MgGdCo4 (F-43m)

This crystal was derived from MgGdNi4 (F-43m) by replacing Ni by Co.

VASP relaxed the cell in PBEsol, with PBE PAW potentials (Mg, Co, Gd), a 500 eV cutoff, Gaussian smearing of 0.1 eV. A copy was also relaxed with the machine-learned potential PET-OMat-S.

Computing times, on virtual CPUs of a shared Intel Xeon server
Method | k-points | One run
PBEsol (VASP) | 9×9×9 | 2.6 min on 6 CPUs
PET-OMat-S | n/a | under 1 s on 1 CPU
One run is the wall time to compute the 6-atom cell from scratch, at fixed geometry with those k-points, plus any analysis of its bands, orbitals and charges, which differs between methods.

PBEsol: Without U the 4f levels lie too near the Fermi level. The density of states is a broadened average over interpolated bands, and can be 20% or more from the value at the Fermi level itself. Bulk MgGdCo4 was computed with parallel spins. At its relaxed geometry under PBEsol, the lower of two antiparallel starts ends about 35 meV per magnetic atom lower, so the moment, gap and stability given are not the ground state's. A review of the runs doubts the density of states, as the average over energy may be far from the value at the Fermi level itself, and can even change the other way.

Cubic, F-43m (No. 216), with a = 6.919 Å
Mg 4c (1/4, 1/4, 1/4)
Co 16e (0.124, 0.124, 0.624)
Gd 4a (0, 0, 0)

Property | Method and value
Formation energy (eV/atom) | PBEsol gives −0.101, PET-OMat-S gives −0.092
Spin moment per atom (μB) | PBEsol gives 1.91
Volume per atom (Å³) | PBEsol gives 13.80, PET-OMat-S gives 14.45
Bulk modulus (GPa) | PET-OMat-S gives 105
Density of states at E_F (states/eV per atom) | PBEsol gives 1.38

It has no band gap in PBEsol, and the states at the Fermi level are mainly Co d.

At 0 K, PET-OMat-S finds no imaginary vibration in a supercell of 48 atoms.